Relaxed structures: FeB

A uniaxial stress strained FeB along [010]. Positive strain is tensile. The atoms and the rest of the lattice relaxed, so that the only stress is the imposed one.

FeB (Cmcm), spin-polarized, relaxed in PBEsol (VASP):
{"group": "Cmcm", "cell": {"a": 2.837, "b": 7.396, "c": 2.954}, "sites": [["B", "4c", 0, 0.4283, 0.75], ["Fe", "4c", 0, 0.141, 0.75]]}

FeB (Cmcm), spin-polarized, relaxed in TPSS (VASP) (doubtful):
{"group": "Cmcm", "cell": {"a": 2.866, "b": 7.523, "c": 2.927}, "sites": [["B", "4c", 0, 0.4305, 0.75], ["Fe", "4c", 0, 0.1438, 0.75]]}

FeB (Cmcm), +0.5% uniaxial strain along [010], spin-polarized, relaxed in PBEsol (VASP):
{"group": "Cmcm", "cell": {"a": 2.835, "b": 7.433, "c": 2.948}, "sites": [["B", "4c", 0, 0.4285, 0.75], ["Fe", "4c", 0, 0.1411, 0.75]]}

FeB (Cmcm), +0.5% uniaxial strain along [010], spin-polarized, relaxed in TPSS (VASP) (doubtful):
{"group": "Cmcm", "cell": {"a": 2.864, "b": 7.56, "c": 2.923}, "sites": [["B", "4c", 0, 0.4307, 0.75], ["Fe", "4c", 0, 0.144, 0.75]]}

FeB (Cmcm), +1% uniaxial strain along [010], spin-polarized, relaxed in PBEsol (VASP) (doubtful):
{"group": "Cmcm", "cell": {"a": 2.833, "b": 7.47, "c": 2.941}, "sites": [["B", "4c", 0, 0.4287, 0.75], ["Fe", "4c", 0, 0.1413, 0.75]]}

FeB (Cmcm), +1% uniaxial strain along [010], spin-polarized, relaxed in TPSS (VASP) (doubtful):
{"group": "Cmcm", "cell": {"a": 2.86, "b": 7.598, "c": 2.92}, "sites": [["B", "4c", 0, 0.4309, 0.75], ["Fe", "4c", 0, 0.1441, 0.75]]}

FeB (Cmcm), +1.5% uniaxial strain along [010], spin-polarized, relaxed in PBEsol (VASP) (doubtful):
{"group": "Cmcm", "cell": {"a": 2.831, "b": 7.507, "c": 2.935}, "sites": [["B", "4c", 0, 0.4289, 0.75], ["Fe", "4c", 0, 0.1414, 0.75]]}

FeB (Cmcm), +1.5% uniaxial strain along [010], spin-polarized, relaxed in TPSS (VASP) (doubtful):
{"group": "Cmcm", "cell": {"a": 2.857, "b": 7.635, "c": 2.916}, "sites": [["B", "4c", 0, 0.4312, 0.75], ["Fe", "4c", 0, 0.1442, 0.75]]}

FeB (Cmcm), +1.5% uniaxial strain along [010], other dimensions held, spin-polarized, relaxed in PBEsol (VASP) (doubtful):
{"group": "Cmcm", "cell": {"a": 2.836, "b": 7.507, "c": 2.955}, "sites": [["B", "4c", 0, 0.429, 0.75], ["Fe", "4c", 0, 0.1414, 0.75]]}

FeB (Cmcm), +1.5% uniaxial strain along [010], other dimensions held, spin-polarized, relaxed in TPSS (VASP) (doubtful):
{"group": "Cmcm", "cell": {"a": 2.867, "b": 7.635, "c": 2.927}, "sites": [["B", "4c", 0, 0.4313, 0.75], ["Fe", "4c", 0, 0.1442, 0.75]]}
